Relaxed structures: ScInAlGaN4

In ScInAlGaN4, every Al atom was replaced by B or Y. Each began in the structure of ScInAlGaN4, and the atoms and the lattice relaxed within its symmetry.

ScInYGaN4 (P2/m), relaxed in PBEsol (VASP):
{"group": "P2/m", "cell": {"a": 5.646, "b": 3.207, "c": 5.667, "beta": 109.87}, "sites": [["Ga", "1g", 0.5, 0, 0.5], ["In", "1a", 0, 0, 0], ["N", "2m", 0.2531, 0, 0.7707], ["N", "2n", 0.2877, 0.5, 0.2755], ["Sc", "1e", 0.5, 0.5, 0], ["Y", "1f", 0, 0.5, 0.5]]}
